NiZn2Cu5 (Pmmm)

NiZn2Cu5 was derived from NiAg2Cu5 (Pmmm; itself made from Cu by substitution) by replacing Ag by Zn.

How was it computed?
The geometry is from r2SCAN (VASP, 500 eV cutoff) under symmetry constraints. Values from the machine-learned potential PET-OMat-S follow a separate relaxation.

Computing times, on virtual CPUs of a shared AMD EPYC server
Method | k-points | One run
r2SCAN (VASP) | 15×7×6 | not given
r2SCAN (GPAW) | 15×7×6 | 4.3 min on 8 CPUs
PET-OMat-S | n/a | under 1 s on 1 CPU
One run is the wall time to compute the 8-atom cell from scratch, at fixed geometry with those k-points, plus any analysis of its bands, orbitals and charges, which differs between methods.

The properties listed below are for a state with no moment on Ni. The density of states is a broadened average over interpolated bands, and can be 20% or more from the value at the Fermi level itself.

What does the calculation predict?
Property | r2SCAN | PET-OMat-S
Formation energy (eV/atom) | −0.053 | −0.058
Volume per atom (Å³) | 11.79 | 12.18
Bulk modulus (GPa) | n/a | 135
Density of states at E_F (states/eV per atom) | 0.36 | n/a

It has no band gap in r2SCAN, and the states at the Fermi level are mainly Ni d and Cu d.

What is known of its stability?
At 0 K, PET-OMat-S finds no imaginary vibration in a supercell of 64 atoms.

Where are the atoms?
Orthorhombic, Pmmm (No. 47), with a = 2.564 Å, b = 5.074 Å, c = 7.248 Å
Ni 1a (0, 0, 0)
Cu 4v (1/2, 0.248, 0.247), 1g (0, 1/2, 1/2)
Zn 1c (0, 0, 1/2), 1e (0, 1/2, 0)